Ca3Al (Pm-3m)

Ca3Al was derived from Ca3Mg (Pmm2) by replacing Mg by Al.

Method
PBEsol: plane-wave DFT, gave the structure
HSE06: hybrid DFT, at the PBEsol geometry
PET-OMat-S: machine-learned potential, relaxed for itself

Computing times, on virtual CPUs of a shared AMD EPYC server
Method | k-points | One run
PBEsol | 7×7×7 | 13 s on 1 CPU
r2SCAN | 7×7×7 | 14 s on 1 CPU
HSE06 | 6×6×6 | 52 s on 2 CPUs
HISS | 6×6×6 | 53 s on 2 CPUs
PET-OMat-S | n/a | under 1 s on 1 CPU
One run is the wall time to compute the 4-atom cell from scratch, at fixed geometry with those k-points, plus any analysis of its bands, orbitals and charges, which differs between methods.

A machine-learned potential finds that this structure, once disturbed, distorts and gains at least 22 meV per atom. HSE06 tends to make a metal's bands too wide and its moments too large, so a GGA is often nearer to measurement. The density of states is a broadened average over interpolated bands, and can be 20% or more from the value at the Fermi level itself. A review of the runs doubts the formation energy from HSE06, as the result may owe much to the strain of another method's geometry.

Properties
Property | Method and value
Formation energy (eV/atom) | PBEsol gives −0.047, PET-OMat-S gives −0.040
Volume per atom (Å³) | PBEsol gives 30.67, PET-OMat-S gives 31.61
Bulk modulus (GPa) | PBEsol gives 27, PET-OMat-S gives 24
Density of states at E_F (states/eV per atom) | PBEsol gives 1.41, HSE06 gives 0.92
Shear modulus (GPa) | PBEsol gives 12, PET-OMat-S gives 10
Highest phonon at Γ (cm⁻¹) | PBEsol gives 219, PET-OMat-S gives 218

It has no band gap in PBEsol. It has none in HSE06 or HISS either.

Stability
At 0 K, PBEsol finds no imaginary vibration at the zone centre, though PET-OMat-S finds it unstable, with imaginary vibration in a supercell of 32 atoms (down to 56i cm⁻¹).

Structure
The crystal is cubic (Pm-3m). Its primitive cell in JSON:
{"lattice_angstrom": [[4.969, 0.0, 0.0], [0.0, 4.969, 0.0], [0.0, 0.0, 4.969]], "species": ["Al", "Ca", "Ca", "Ca"], "fractional": [[0.5, 0.5, 0.9608], [0.0, 0.0, 0.9608], [0.0, 0.5, 0.4608], [0.5, 0.0, 0.4608]]}